Relaxed structures: FeS2

In strained FeS2, one S atom in 16 was replaced by Cl, Br or Bi. All runs used one cell of 24 atoms, in which the atoms and the lattice normal to the strained plane relaxed.

FeS2 (Pnnm), under +2% of biaxial strain in the (001) plane, relaxed in PBE (VASP):
{"group": "Pnnm", "cell": {"a": 4.525, "b": 5.519, "c": 3.358}, "sites": [["Fe", "2a", 0, 0, 0], ["S", "4g", 0.2045, 0.6245, 0]]}

Cl substituting for S in FeS2 (Pnnm), under +2% of biaxial strain in the (001) plane, 1 in 16, spin-polarized, relaxed in PBE (VASP):
24
Lattice="4.5254 -5.5189 0 4.5254 5.5189 0 -4.5254 0 6.7544" pbc="T T T"
S 5.442 -3.439 0.007
S 3.19 -4.836 1.689
Fe 2.236 -2.778 1.689
S 1.139 -0.831 1.689
S 5.884 -0.686 1.689
Cl 3.299 0.788 1.689
Fe 2.261 2.832 1.689
S 0.961 -3.46 3.398
S 3.604 -2.068 3.38
Fe -0.027 -0.024 3.389
Fe 4.6 -0.002 3.415
S 0.916 2.079 3.371
S 3.571 3.461 3.396
Fe 2.263 -2.754 5.071
S 1.326 -0.694 5.05
S -1.329 0.697 5.08
S 3.197 0.697 5.052
Fe 2.263 2.765 5.061
S 1.326 4.825 5.081
Fe 0.074 -0.002 6.716
Fe 4.499 -0.024 6.743
S 0.961 2.059 6.733
S -0.954 3.461 6.736
S -0.922 -2.068 6.752

Br substituting for S in FeS2 (Pnnm), under +2% of biaxial strain in the (001) plane, 1 in 16, spin-polarized, relaxed in PBE (VASP):
24
Lattice="4.5254 -5.5189 0 4.5254 5.5189 0 -4.5254 0 6.7961" pbc="T T T"
S 5.439 -3.43 0.002
S 3.192 -4.829 1.699
Fe 2.238 -2.784 1.699
S 1.103 -0.858 1.699
S 5.883 -0.667 1.699
Br 3.246 0.746 1.699
Fe 2.246 2.863 1.699
S 0.975 -3.467 3.423
S 3.61 -2.071 3.41
Fe -0.033 -0.021 3.407
S 0.913 2.089 3.396
S 3.559 3.472 3.417
Fe 4.619 -0.003 3.465
Fe 2.267 -2.755 5.099
S 1.339 -0.696 5.064
S -1.313 0.698 5.106
S 3.212 0.698 5.089
Fe 2.267 2.764 5.095
S 1.339 4.823 5.131
Fe 0.094 -0.003 6.729
S -0.915 -2.071 6.784
Fe 4.492 -0.021 6.787
S 0.975 2.052 6.771
S -0.966 3.472 6.777

Bi substituting for S in FeS2 (Pnnm), under +2% of biaxial strain in the (001) plane, 1 in 16, spin-polarized, relaxed in PBE (VASP):
24
Lattice="4.5254 -5.5189 0 4.5254 5.5189 0 -4.5254 0 6.8318" pbc="T T T"
S 5.441 -3.423 0.004
S 3.202 -4.81 1.708
Fe 2.258 -2.813 1.708
S 1.171 -0.825 1.708
S 5.839 -0.615 1.708
Bi 3.165 0.704 1.708
Fe 2.162 2.95 1.708
S 0.97 -3.496 3.437
S 3.619 -2.066 3.45
Fe -0.042 -0.013 3.442
S 0.915 2.096 3.412
S 3.53 3.487 3.422
Fe 4.64 -0.029 3.583
Fe 2.277 -2.766 5.119
S 1.397 -0.724 5.051
S -1.314 0.696 5.128
S 3.212 0.696 5.119
Fe 2.277 2.753 5.129
S 1.397 4.795 5.197
Fe 0.114 -0.029 6.664
S -0.907 -2.066 6.798
Fe 4.484 -0.013 6.806
S 0.97 2.023 6.81
S -0.996 3.487 6.825
